Computed properties of In2AlGa5Te4S4 (Cm)

In2AlGa5Te4S4 was built from InGa3Te2S2 (P3m1; itself made from GaTe by substitution) by replacing 16.7% of the Ga by Al in an ordered pattern.

How was it computed?
HSE06+D3: hybrid DFT (VASP), gave the structure
G0W0@r2SCAN: many-body GW (VASP), at the HSE06+D3 geometry

Computing times, on virtual CPUs of a shared AMD EPYC server
Method | k-points | One run
HSE06+D3 (VASP) | 3×3×3 | not given
r2SCAN+D3(BJ) (our DFT code) | 7×7×7 | 3.5 min on 6 CPUs
LC-ωPBE+SOC (our DFT code) | 4×4×4 | 14 min on 16 CPUs
G0W0@r2SCAN (VASP) | 3×3×3 | not given
One run is the wall time to compute the 16-atom cell from scratch, at fixed geometry with those k-points, plus any analysis of its bands, orbitals and charges, which differs between methods. Semilocal runs correct the energies, forces and stresses of HSE06+D3 (VASP) for a coarse k-mesh, and a single run's time leaves them out.

The G0W0@r2SCAN gap is rough, as its basis and k-mesh aren't fully converged. Spin-orbit coupling is left out of the properties listed below, though the crystal holds Te. HSE06+D3 (VASP): In tests on layered crystals, this functional mostly had a layer's own lattice within 1%, but put the layers 2 to 3% too far apart. The HSE06+D3 k-mesh is coarse, which can put its gap about 0.1 eV off.

Where are the atoms?
The crystal is monoclinic (Cm). Its primitive cell in extended XYZ format, in Å:
16
Lattice="-3.8875 0 0 0 6.7323 0.0006 -1.9437 -3.3676 -16.6895" pbc="T T T"
S -1.944 5.61 -1.701
S -3.887 2.244 -1.7
S -3.887 -2.23 -15.122
S -1.944 1.108 -15.127
Al -1.944 -1.112 -14.312
Ga -3.887 2.221 -14.154
Ga -3.887 4.487 -5.074
Ga -1.944 1.123 -5.074
Ga -3.887 4.489 -2.624
Ga -1.944 1.121 -2.624
In -1.944 -1.136 -11.656
In -3.887 2.259 -11.533
Te -3.887 4.523 -9.997
Te -1.944 1.089 -9.993
Te -1.944 -1.122 -6.409
Te -3.887 2.244 -6.412

What does the calculation predict?
Method | Band gap (eV) | Volume per atom (Å³)
HSE06+D3 | 0.57 | 27.30
G0W0@r2SCAN | 0.78 | n/a

In HSE06+D3 the valence edge is mainly Te p. LC-ωPBE typically makes a semiconductor's gap 4.5 eV too wide. The hybrid LC-ωPBE+SOC in our DFT code disagrees on the band gap, giving 4.39 eV. rVV10 in our DFT code disagrees on the band gap, giving 0.00 eV.

What is known of its stability?
At 0 K, the machine-learned potential PET-OMAD-S+D3(BJ) finds a vibration that is very soft or unstable. Its HSE06+D3 energy of mixing from InGa3Te2S2 and InAl3Te2S2 in the P3m1 structure is −12 meV/atom.